Relaxed structures: Ni2Cu4Al9

In Ni2Cu4Al9, one Ni atom in 6 was replaced by Fe, Co or Ag. All runs used one cell of 45 atoms, in which the atoms and the lattice relaxed.

Ni2Cu4Al9 (P-3m1), relaxed in HSE06:
{"group": "P-3m1", "cell": {"a": 4.106, "c": 14.722}, "sites": [["Al", "1a", 0, 0, 0], ["Al", "2c", 0, 0, 0.3513], ["Al", "2d", "1/3", "2/3", 0.121], ["Al", "2d", "1/3", "2/3", 0.4548], ["Al", "2d", "1/3", "2/3", 0.78], ["Cu", "2d", "1/3", "2/3", 0.2867], ["Cu", "2d", "1/3", "2/3", 0.9488], ["Ni", "2d", "1/3", "2/3", 0.6181]]}

Fe substituting for Ni in Ni2Cu4Al9 (P-3m1), 1 in 6, relaxed in r2SCAN:
{"group": "P31m", "cell": {"a": 7.076, "c": 14.717}, "sites": [["Al", "1a", 0, 0, 0.1202], ["Al", "1a", 0, 0, 0.4556], ["Al", "1a", 0, 0, 0.7785], ["Al", "2b", "1/3", "2/3", 0.1203], ["Al", "2b", "1/3", "2/3", 0.4546], ["Al", "2b", "1/3", "2/3", 0.7806], ["Al", "3c", 0, 0.3255, 0.547], ["Al", "3c", 0, 0.3336, 0.2197], ["Al", "3c", 0, 0.3345, 0.8801], ["Al", "3c", 0, 0.667, 0.3491], ["Al", "3c", 0, 0.667, 0.9997], ["Al", "3c", 0, 0.6701, 0.6482], ["Cu", "1a", 0, 0, 0.2864], ["Cu", "1a", 0, 0, 0.947], ["Cu", "2b", "1/3", "2/3", 0.2857], ["Cu", "2b", "1/3", "2/3", 0.9489], ["Cu", "3c", 0, 0.3334, 0.052], ["Cu", "3c", 0, 0.3365, 0.7146], ["Fe", "1a", 0, 0, 0.6186], ["Ni", "2b", "1/3", "2/3", 0.6189], ["Ni", "3c", 0, 0.3345, 0.3815]]}

Fe substituting for Ni in Ni2Cu4Al9 (P-3m1), 1 in 6, relaxed in PBEsol:
{"group": "P31m", "cell": {"a": 7.068, "c": 14.701}, "sites": [["Al", "1a", 0, 0, 0.1205], ["Al", "1a", 0, 0, 0.4555], ["Al", "1a", 0, 0, 0.7788], ["Al", "2b", "1/3", "2/3", 0.1206], ["Al", "2b", "1/3", "2/3", 0.4548], ["Al", "2b", "1/3", "2/3", 0.781], ["Al", "3c", 0, 0.3256, 0.5467], ["Al", "3c", 0, 0.3336, 0.2194], ["Al", "3c", 0, 0.3343, 0.8797], ["Al", "3c", 0, 0.667, 0.9997], ["Al", "3c", 0, 0.667, 0.3489], ["Al", "3c", 0, 0.6699, 0.6485], ["Cu", "1a", 0, 0, 0.2867], ["Cu", "1a", 0, 0, 0.9475], ["Cu", "2b", "1/3", "2/3", 0.286], ["Cu", "2b", "1/3", "2/3", 0.9496], ["Cu", "3c", 0, 0.3334, 0.0514], ["Cu", "3c", 0, 0.3366, 0.7142], ["Fe", "1a", 0, 0, 0.6187], ["Ni", "2b", "1/3", "2/3", 0.6191], ["Ni", "3c", 0, 0.3345, 0.3813]]}

Fe substituting for Ni in Ni2Cu4Al9 (P-3m1), 1 in 6, relaxed in HSE06:
{"group": "P31m", "cell": {"a": 7.104, "c": 14.747}, "sites": [["Al", "1a", 0, 0, 0.1213], ["Al", "1a", 0, 0, 0.4566], ["Al", "1a", 0, 0, 0.7769], ["Al", "2b", "1/3", "2/3", 0.1213], ["Al", "2b", "1/3", "2/3", 0.4557], ["Al", "2b", "1/3", "2/3", 0.7801], ["Al", "3c", 0, 0.3248, 0.5464], ["Al", "3c", 0, 0.3336, 0.2202], ["Al", "3c", 0, 0.3346, 0.8792], ["Al", "3c", 0, 0.6669, 0.3515], ["Al", "3c", 0, 0.667, 0.9995], ["Al", "3c", 0, 0.6714, 0.6457], ["Cu", "1a", 0, 0, 0.2878], ["Cu", "1a", 0, 0, 0.9473], ["Cu", "2b", "1/3", "2/3", 0.2869], ["Cu", "2b", "1/3", "2/3", 0.9498], ["Cu", "3c", 0, 0.3333, 0.0513], ["Cu", "3c", 0, 0.3367, 0.7135], ["Fe", "1a", 0, 0, 0.6182], ["Ni", "2b", "1/3", "2/3", 0.6192], ["Ni", "3c", 0, 0.3344, 0.3813]]}

Co substituting for Ni in Ni2Cu4Al9 (P-3m1), 1 in 6, relaxed in r2SCAN:
{"group": "P31m", "cell": {"a": 7.076, "c": 14.695}, "sites": [["Al", "1a", 0, 0, 0.12], ["Al", "1a", 0, 0, 0.4551], ["Al", "1a", 0, 0, 0.7791], ["Al", "2b", "1/3", "2/3", 0.1202], ["Al", "2b", "1/3", "2/3", 0.4544], ["Al", "2b", "1/3", "2/3", 0.7806], ["Al", "3c", 0, 0.3289, 0.5466], ["Al", "3c", 0, 0.3334, 0.2199], ["Al", "3c", 0, 0.3338, 0.88], ["Al", "3c", 0, 0.6669, 0.3492], ["Al", "3c", 0, 0.667, 0.9998], ["Al", "3c", 0, 0.6694, 0.6489], ["Co", "1a", 0, 0, 0.6187], ["Cu", "1a", 0, 0, 0.2861], ["Cu", "1a", 0, 0, 0.947], ["Cu", "2b", "1/3", "2/3", 0.2857], ["Cu", "2b", "1/3", "2/3", 0.9484], ["Cu", "3c", 0, 0.3335, 0.0521], ["Cu", "3c", 0, 0.3352, 0.7143], ["Ni", "2b", "1/3", "2/3", 0.6186], ["Ni", "3c", 0, 0.3338, 0.3821]]}

Co substituting for Ni in Ni2Cu4Al9 (P-3m1), 1 in 6, relaxed in PBEsol:
{"group": "P31m", "cell": {"a": 7.067, "c": 14.68}, "sites": [["Al", "1a", 0, 0, 0.1204], ["Al", "1a", 0, 0, 0.4552], ["Al", "1a", 0, 0, 0.7793], ["Al", "2b", "1/3", "2/3", 0.1206], ["Al", "2b", "1/3", "2/3", 0.4546], ["Al", "2b", "1/3", "2/3", 0.7809], ["Al", "3c", 0, 0.3289, 0.5464], ["Al", "3c", 0, 0.3334, 0.2195], ["Al", "3c", 0, 0.3337, 0.8796], ["Al", "3c", 0, 0.6669, 0.349], ["Al", "3c", 0, 0.667, 0.9998], ["Al", "3c", 0, 0.6693, 0.6492], ["Co", "1a", 0, 0, 0.6188], ["Cu", "1a", 0, 0, 0.2865], ["Cu", "1a", 0, 0, 0.9477], ["Cu", "2b", "1/3", "2/3", 0.2861], ["Cu", "2b", "1/3", "2/3", 0.9491], ["Cu", "3c", 0, 0.3335, 0.0514], ["Cu", "3c", 0, 0.3353, 0.7139], ["Ni", "2b", "1/3", "2/3", 0.6188], ["Ni", "3c", 0, 0.3338, 0.3818]]}

Co substituting for Ni in Ni2Cu4Al9 (P-3m1), 1 in 6, relaxed in HSE06:
{"group": "P31m", "cell": {"a": 7.105, "c": 14.723}, "sites": [["Al", "1a", 0, 0, 0.121], ["Al", "1a", 0, 0, 0.4562], ["Al", "1a", 0, 0, 0.778], ["Al", "2b", "1/3", "2/3", 0.1212], ["Al", "2b", "1/3", "2/3", 0.4553], ["Al", "2b", "1/3", "2/3", 0.7802], ["Al", "3c", 0, 0.3287, 0.5459], ["Al", "3c", 0, 0.3334, 0.2203], ["Al", "3c", 0, 0.3338, 0.8791], ["Al", "3c", 0, 0.667, 0.3516], ["Al", "3c", 0, 0.667, 0.9996], ["Al", "3c", 0, 0.6703, 0.6463], ["Co", "1a", 0, 0, 0.6187], ["Cu", "1a", 0, 0, 0.2874], ["Cu", "1a", 0, 0, 0.9475], ["Cu", "2b", "1/3", "2/3", 0.2869], ["Cu", "2b", "1/3", "2/3", 0.9493], ["Cu", "3c", 0, 0.3335, 0.0514], ["Cu", "3c", 0, 0.3355, 0.713], ["Ni", "2b", "1/3", "2/3", 0.6189], ["Ni", "3c", 0, 0.3338, 0.382]]}

Ag substituting for Ni in Ni2Cu4Al9 (P-3m1), 1 in 6, relaxed in r2SCAN:
{"group": "P31m", "cell": {"a": 7.119, "c": 14.765}, "sites": [["Ag", "1a", 0, 0, 0.6144], ["Al", "1a", 0, 0, 0.1197], ["Al", "1a", 0, 0, 0.4455], ["Al", "1a", 0, 0, 0.7878], ["Al", "2b", "1/3", "2/3", 0.1194], ["Al", "2b", "1/3", "2/3", 0.4512], ["Al", "2b", "1/3", "2/3", 0.781], ["Al", "3c", 0, 0.3343, 0.2186], ["Al", "3c", 0, 0.3348, 0.8813], ["Al", "3c", 0, 0.3482, 0.5439], ["Al", "3c", 0, 0.6537, 0.6593], ["Al", "3c", 0, 0.6662, 0.0009], ["Al", "3c", 0, 0.6662, 0.3463], ["Cu", "1a", 0, 0, 0.282], ["Cu", "1a", 0, 0, 0.9513], ["Cu", "2b", "1/3", "2/3", 0.284], ["Cu", "2b", "1/3", "2/3", 0.948], ["Cu", "3c", 0, 0.3298, 0.7167], ["Cu", "3c", 0, 0.3334, 0.0519], ["Ni", "2b", "1/3", "2/3", 0.6166], ["Ni", "3c", 0, 0.3336, 0.3809]]}

Ag substituting for Ni in Ni2Cu4Al9 (P-3m1), 1 in 6, relaxed in PBEsol:
{"group": "P31m", "cell": {"a": 7.11, "c": 14.744}, "sites": [["Ag", "1a", 0, 0, 0.615], ["Al", "1a", 0, 0, 0.1201], ["Al", "1a", 0, 0, 0.446], ["Al", "1a", 0, 0, 0.7882], ["Al", "2b", "1/3", "2/3", 0.1198], ["Al", "2b", "1/3", "2/3", 0.4515], ["Al", "2b", "1/3", "2/3", 0.7813], ["Al", "3c", 0, 0.3342, 0.2183], ["Al", "3c", 0, 0.335, 0.8809], ["Al", "3c", 0, 0.3476, 0.5437], ["Al", "3c", 0, 0.6538, 0.6591], ["Al", "3c", 0, 0.6662, 0.0008], ["Al", "3c", 0, 0.6663, 0.3462], ["Cu", "1a", 0, 0, 0.2825], ["Cu", "1a", 0, 0, 0.952], ["Cu", "2b", "1/3", "2/3", 0.2845], ["Cu", "2b", "1/3", "2/3", 0.9486], ["Cu", "3c", 0, 0.3295, 0.7161], ["Cu", "3c", 0, 0.3333, 0.0513], ["Ni", "2b", "1/3", "2/3", 0.617], ["Ni", "3c", 0, 0.3336, 0.3806]]}

Ag substituting for Ni in Ni2Cu4Al9 (P-3m1), 1 in 6, relaxed in HSE06:
{"group": "P31m", "cell": {"a": 7.154, "c": 14.79}, "sites": [["Ag", "1a", 0, 0, 0.6159], ["Al", "1a", 0, 0, 0.1208], ["Al", "1a", 0, 0, 0.4464], ["Al", "1a", 0, 0, 0.7888], ["Al", "2b", "1/3", "2/3", 0.1206], ["Al", "2b", "1/3", "2/3", 0.4522], ["Al", "2b", "1/3", "2/3", 0.7807], ["Al", "3c", 0, 0.3344, 0.2188], ["Al", "3c", 0, 0.3353, 0.8802], ["Al", "3c", 0, 0.3464, 0.5428], ["Al", "3c", 0, 0.6523, 0.656], ["Al", "3c", 0, 0.666, 0.3488], ["Al", "3c", 0, 0.6662, 0.001], ["Cu", "1a", 0, 0, 0.2832], ["Cu", "1a", 0, 0, 0.9525], ["Cu", "2b", "1/3", "2/3", 0.2853], ["Cu", "2b", "1/3", "2/3", 0.9487], ["Cu", "3c", 0, 0.3292, 0.7152], ["Cu", "3c", 0, 0.3335, 0.0511], ["Ni", "2b", "1/3", "2/3", 0.617], ["Ni", "3c", 0, 0.3332, 0.3805]]}
